Relaxed structures: WSeTe

The Se and Te atoms of WSeTe were arranged in different patterns on the sites that they share. All patterns used one cell of 12 atoms with 8 of these sites, and the atoms and the lattice relaxed.

WSeTe (P-6m2), P-6m2 order with 0% unlike pairs, relaxed in rev-vdW-DF2 (VASP):
{"group": "P-6m2", "cell": {"a": 3.414, "c": 13.62}, "sites": [["Se", "2g", 0, 0, 0.379], ["Te", "2h", "1/3", "2/3", 0.1375], ["W", "1a", 0, 0, 0], ["W", "1d", "1/3", "2/3", 0.5]]}

WSeTe (P-3m1), P-3m1 order with 14% unlike pairs, relaxed in rev-vdW-DF2 (VASP):
{"group": "P-3m1", "cell": {"a": 3.418, "c": 27.223}, "sites": [["Se", "2d", "1/3", "2/3", 0.3074], ["Se", "2d", "1/3", "2/3", 0.9424], ["Te", "2d", "1/3", "2/3", 0.4365], ["Te", "2d", "1/3", "2/3", 0.8133], ["W", "2d", "1/3", "2/3", 0.1176], ["W", "2d", "1/3", "2/3", 0.6326]]}

WSeTe (P-6m2), P-6m2 order with 7% unlike pairs, relaxed in rev-vdW-DF2 (VASP):
{"group": "P-6m2", "cell": {"a": 3.416, "c": 27.222}, "sites": [["Se", "2g", 0, 0, 0.0605], ["Se", "2h", "1/3", "2/3", 0.3108], ["Te", "2g", 0, 0, 0.4312], ["Te", "2h", "1/3", "2/3", 0.1817], ["W", "1c", "1/3", "2/3", 0], ["W", "1d", "1/3", "2/3", 0.5], ["W", "2g", 0, 0, 0.2508]]}

WSeTe (P-3m1), P-3m1 order with 0% unlike pairs, relaxed in rev-vdW-DF2 (VASP):
{"group": "P-3m1", "cell": {"a": 3.414, "c": 27.247}, "sites": [["Se", "2d", "1/3", "2/3", 0.0579], ["Se", "2d", "1/3", "2/3", 0.1789], ["Te", "2d", "1/3", "2/3", 0.563], ["Te", "2d", "1/3", "2/3", 0.7004], ["W", "2d", "1/3", "2/3", 0.3683], ["W", "2d", "1/3", "2/3", 0.8816]]}
